Relaxed structures: CrB4

In CrB4, every Cr atom was replaced by Fe, Mo or W. Each began in the structure of CrB4, and the atoms and the lattice relaxed within its symmetry.

MoB4 (Pnnm), held on the lattice of CrB4, relaxed in r2SCAN (VASP):
{"group": "Pnnm", "cell": {"a": 4.711, "b": 5.452, "c": 2.848}, "sites": [["B", "4g", 0.1541, 0.6267, 0], ["B", "4g", 0.2205, 0.3236, 0], ["Mo", "2a", 0, 0, 0]]}

MoB4 (Pnnm), held on the lattice of CrB4, relaxed in PBEsol (GPAW):
{"group": "Pnnm", "cell": {"a": 4.687, "b": 5.452, "c": 2.827}, "sites": [["B", "4g", 0.1541, 0.6268, 0], ["B", "4g", 0.2207, 0.3232, 0], ["Mo", "2a", 0, 0, 0]]}
